Crystal record: LaYRu2Si2 (P4mm)

The starting structure is a calculated one from the Open Quantum Materials Database.

Method
We optimised the atoms and lattice with plane-wave r2SCAN, keeping the symmetry. For comparison we relaxed it with the hybrid HSE06.

Computing times, on virtual CPUs of a shared Intel Xeon server
Method | k-points | One run
r2SCAN | 9×9×6 | 87 s on 1 CPU
r2SCAN+SOC | 9×9×6 | 3.6 min on 1 CPU
HSE06 | 7×7×5 | 73 s on 4 CPUs
PBEsol+DMFT (w2dynamics) | 10×10×6 | not given
One run is the wall time to compute the 6-atom cell from scratch, at fixed geometry with those k-points, plus any analysis of its bands, orbitals and charges, which differs between methods. DMFT's k-points and times are for primitive cells, which can have fewer atoms, and one run covers its bands and all the iterations of its loop.

The plasma energy is the unscreened one, from the bands' slopes on the Fermi surface, which was sampled on a fine grid of its own, and not on the k-mesh. It is not the plasmon's energy, which is shifted by transitions between bands. Among metals that have been measured, Drude fits to optical data mostly come within 10% of such values for simple and noble metals. They are up to about 40% lower for transition metals and their compounds, and lower still for strongly correlated ones. The mean over directions is a root mean square. The resistivity is only the part that phonons cause in a perfect, ordered crystal, by the Boltzmann equation with harmonic phonons and no thermal expansion. In tests, half of 74 compounds measured 1.1 to 2 times r2SCAN's value, or 1.2 to 2.1 times PBEsol's, in part from their defects. A quarter measured more, carbides often several times as much, and a few about a third less than was computed. With a mean free path under about 3 nm a real metal's resistivity begins to saturate. That is left out, and may be why PBEsol puts titanium's and vanadium's about 25% high. Vanadium's is 60% high in r2SCAN, which makes its coupling too strong. The mean over directions is the inverse of the mean conductivity, and is near a polycrystal's value. HSE06 tends to make a metal's bands too wide and its moments too large, so a GGA is often nearer to measurement.

Structure
data_LaYRu2Si2
_symmetry_space_group_name_H-M 'P4mm'
_symmetry_Int_Tables_number 99
_cell_length_a 4.23
_cell_length_b 4.23
_cell_length_c 6.858
_cell_angle_alpha 90
_cell_angle_beta 90
_cell_angle_gamma 90
loop_
_atom_site_label
_atom_site_fract_x
_atom_site_fract_y
_atom_site_fract_z
Si1 0 0 0.4921
Si2 0.5 0.5 0.838
Y1 0.5 0.5 0.3666
Ru1 0 0.5 0.6628
La1 0 0 0.9974

Properties
Method | Formation energy (eV/atom) | Volume per atom (Å³) | Resistivity from phonons at 300 K (mean over directions), in μΩ cm | Drude plasma energy (mean over directions), in eV
r2SCAN | −0.864 | 20.45 | 79.2 | 2.77
HSE06 | −0.963 | 20.30 | n/a | n/a

It has no band gap in r2SCAN. It has none in HSE06 either. Dynamical mean-field theory (PBEsol+DMFT in w2dynamics; U = 4.7 eV and J = 0.62 eV on Ru d; no 4f states) describes the paramagnet at 600 K. Such results depend on U and J. The paramagnet is a Fermi liquid. It has a mass enhancement of 1.0 and no large unscreened d moment.

Stability
At 0 K, r2SCAN finds no imaginary vibration in a supercell of 108 atoms.